Relaxed structures: Ga2AsSb

Films of Ga2AsSb with (11-20) faces were cut to different thicknesses. Each has the bulk's composition, and bare surfaces. Indices refer to the conventional cell of the ordered crystal (R3m). On the cubic axes of the simpler crystal in which As and Sb aren't told apart, (11-20) is of the type {110}. The in-plane lattice was held at the bulk's, and all atoms relaxed.

Ga2AsSb (R3m), relaxed in PBEsol:
{"group": "R3m", "cell": {"a": 4.166, "c": 20.431}, "sites": [["As", "3a", 0, 0, 0.375], ["Ga", "3a", 0, 0, 0.0048], ["Ga", "3a", 0, 0, 0.4949], ["Sb", "3a", 0, 0, 0.8753]]}

The (11-20) surface of Ga2AsSb (R3m), 4.2 Å film, relaxed in PBEsol:
8
Lattice="7.2225 -0.0001 0 -2.4033 6.8044 0 0 0 15.0832" pbc="T T F"
Sb 3.796 2.42 6.095
As -1.008 5.82 6.38
Ga 5.883 3.561 7.249
Ga 3.374 0.106 7.282
Ga 7.085 0.159 7.834
Ga 2.172 3.509 7.801
As 0.194 2.418 8.704
Sb 2.595 5.822 8.988

The (11-20) surface of Ga2AsSb (R3m), 6.2 Å film, relaxed in PBEsol:
12
Lattice="7.2225 -0.0001 0 -2.4033 6.8044 0 0 0 17.1664" pbc="T T F"
Sb 3.578 2.611 6.148
As -1.223 5.94 6.363
Ga 3.351 0.101 6.865
Ga 5.905 3.567 6.976
As 0.186 2.416 8.583
Ga 2.58 3.166 8.583
Sb 2.603 5.826 8.583
Ga -2.084 6.682 8.583
Ga 5.905 3.567 10.19
Ga 3.351 0.101 10.301
As -1.223 5.94 10.803
Sb 3.578 2.611 11.018

The (11-20) surface of Ga2AsSb (R3m), 10.4 Å film, relaxed in PBEsol:
20
Lattice="7.2225 -0.0001 0 -2.4033 6.8044 0 0 0 21.3329" pbc="T T F"
Sb 3.558 2.641 6.092
As -1.273 5.962 6.442
Ga 3.279 0.176 6.902
Ga 5.815 3.6 7.093
Ga 2.462 3.265 8.442
As 0.128 2.463 8.635
Sb 2.526 5.88 8.556
Ga -2.202 6.757 8.592
Sb 3.69 2.503 10.666
Ga -1.008 3.377 10.666
As -1.119 5.892 10.666
Ga 1.199 6.691 10.666
As 0.128 2.463 12.698
Ga -2.202 6.757 12.74
Sb 2.526 5.88 12.777
Ga 2.462 3.265 12.891
Ga 5.815 3.6 14.24
Ga 3.279 0.176 14.431
As -1.273 5.962 14.891
Sb 3.558 2.641 15.241
